Relaxed structures: WMoN2

Biaxial strain was applied to WMoN2 in the (0001) plane. Positive strain is tensile. The atoms and the rest of the lattice relaxed, so that the only stress is the imposed one.

WMoN2 (P-6m2), relaxed in BLYP (Quantum ESPRESSO):
{"group": "P-6m2", "cell": {"a": 2.911, "c": 5.839}, "sites": [["Mo", "1b", 0, 0, 0.5], ["N", "2i", "2/3", "1/3", 0.2395], ["W", "1a", 0, 0, 0]]}

WMoN2 (P-6m2), -2% biaxial strain in the (0001) plane, relaxed in PBE (VASP):
{"group": "P-6m2", "cell": {"a": 2.815, "c": 5.852}, "sites": [["Mo", "1b", 0, 0, 0.5], ["N", "2i", "2/3", "1/3", 0.2409], ["W", "1a", 0, 0, 0]]}

WMoN2 (P-6m2), -2% biaxial strain in the (0001) plane, relaxed in BLYP (Quantum ESPRESSO):
{"group": "P-6m2", "cell": {"a": 2.853, "c": 5.921}, "sites": [["Mo", "1b", 0, 0, 0.5], ["N", "2i", "2/3", "1/3", 0.239], ["W", "1a", 0, 0, 0]]}

WMoN2 (P-6m2), -1% biaxial strain in the (0001) plane, relaxed in PBE (VASP):
{"group": "P-6m2", "cell": {"a": 2.844, "c": 5.814}, "sites": [["Mo", "1b", 0, 0, 0.5], ["N", "2i", "2/3", "1/3", 0.241], ["W", "1a", 0, 0, 0]]}

WMoN2 (P-6m2), -1% biaxial strain in the (0001) plane, relaxed in BLYP (Quantum ESPRESSO):
{"group": "P-6m2", "cell": {"a": 2.882, "c": 5.88}, "sites": [["Mo", "1b", 0, 0, 0.5], ["N", "2i", "2/3", "1/3", 0.2392], ["W", "1a", 0, 0, 0]]}

WMoN2 (P-6m2), +1% biaxial strain in the (0001) plane, relaxed in PBE (VASP):
{"group": "P-6m2", "cell": {"a": 2.901, "c": 5.732}, "sites": [["Mo", "1b", 0, 0, 0.5], ["N", "2i", "2/3", "1/3", 0.2415], ["W", "1a", 0, 0, 0]]}

WMoN2 (P-6m2), +1% biaxial strain in the (0001) plane, relaxed in BLYP (Quantum ESPRESSO):
{"group": "P-6m2", "cell": {"a": 2.94, "c": 5.798}, "sites": [["Mo", "1b", 0, 0, 0.5], ["N", "2i", "2/3", "1/3", 0.2399], ["W", "1a", 0, 0, 0]]}

WMoN2 (P-6m2), +2% biaxial strain in the (0001) plane, relaxed in PBE (VASP):
{"group": "P-6m2", "cell": {"a": 2.93, "c": 5.695}, "sites": [["Mo", "1b", 0, 0, 0.5], ["N", "2i", "2/3", "1/3", 0.2417], ["W", "1a", 0, 0, 0]]}

WMoN2 (P-6m2), +2% biaxial strain in the (0001) plane, relaxed in BLYP (Quantum ESPRESSO):
{"group": "P-6m2", "cell": {"a": 2.97, "c": 5.76}, "sites": [["Mo", "1b", 0, 0, 0.5], ["N", "2i", "2/3", "1/3", 0.2403], ["W", "1a", 0, 0, 0]]}

WMoN2 (P-6m2), +2% biaxial strain in the (0001) plane, other dimensions held, relaxed in PBE (VASP):
{"group": "P-6m2", "cell": {"a": 2.93, "c": 5.771}, "sites": [["Mo", "1b", 0, 0, 0.5], ["N", "2i", "2/3", "1/3", 0.2403], ["W", "1a", 0, 0, 0]]}

WMoN2 (P-6m2), +2% biaxial strain in the (0001) plane, other dimensions held, relaxed in BLYP (Quantum ESPRESSO):
{"group": "P-6m2", "cell": {"a": 2.97, "c": 5.838}, "sites": [["Mo", "1b", 0, 0, 0.5], ["N", "2i", "2/3", "1/3", 0.2384], ["W", "1a", 0, 0, 0]]}
